Trigonal NbMn8Fe3 from first principles

NbMn8Fe3 was built from NbMn8Ru3 (P3m1) by replacing Ru by Fe.

Structure relaxed by PBEsol in a DFT program. Relaxed separately: the machine-learned potential SevenNet-0.

Computing times, on virtual CPUs of a shared AMD EPYC server
Method | k-points | One run
PBEsol | 8×8×4 | 2.6 min on 1 CPU
r2SCAN | 8×8×4 | 2.3 min on 1 CPU
SevenNet-0 | n/a | under 1 s on 1 CPU
PBEsol+DMFT (w2dynamics) | 10×10×6 | not given
One run is the wall time to compute the 12-atom cell from scratch, at fixed geometry with those k-points, plus any analysis of its bands, orbitals and charges, which differs between methods. DMFT's k-points and times are for primitive cells, which can have fewer atoms, and one run covers its bands and all the iterations of its loop.

The formation energy's elemental references include antiferromagnetic fcc Mn. Bulk NbMn8Fe3 was computed with parallel spins. At its relaxed geometry under PBEsol, the lower of two antiparallel starts ends within 15 meV per magnetic atom, so the true order is left open.

Property | Method and value
Formation energy (eV/atom) | SevenNet-0 gives 0.040
Volume per atom (Å³) | SevenNet-0 gives 11.72
Bulk modulus (GPa) | SevenNet-0 gives 112

The hybrid HSE06 in a DFT program has no result, as its electronic state failed the program's own checks. The hybrid HSEsol in a DFT program has no result, as its electronic state failed the program's own checks. Dynamical mean-field theory (PBEsol+DMFT in w2dynamics; U = 6.6 eV and J = 0.82 eV on Fe d; U = 6 eV and J = 0.76 eV on Mn d; U = 3 eV and J = 0.48 eV on Nb d) describes the paramagnet at 600 K. Such results depend on U and J. The paramagnet is a metal whose quasiparticles are damped, so its mass enhancement is rough. It has a mass enhancement of 1.8 and unscreened d moments of up to 1.2 μB.

At 0 K, SevenNet-0 finds no imaginary vibration in a supercell of 48 atoms. In PBEsol it is unstable against its elements.

data_NbMn8Fe3
_symmetry_space_group_name_H-M 'P3m1'
_symmetry_Int_Tables_number 156
_cell_length_a 4.556
_cell_length_b 4.556
_cell_length_c 7.486
_cell_angle_alpha 90
_cell_angle_beta 90
_cell_angle_gamma 120
loop_
_atom_site_label
_atom_site_fract_x
_atom_site_fract_y
_atom_site_fract_z
Mn1 0.3333 0.6667 0.0622
Mn2 0.3333 0.6667 0.5636
Mn3 0.1603 0.3207 0.3178
Mn4 0.5087 0.0174 0.8045
Nb1 0 0 0.0012
Fe1 0 0 0.6231
Fe2 0.6667 0.3333 0.1445
Fe3 0.6667 0.3333 0.4918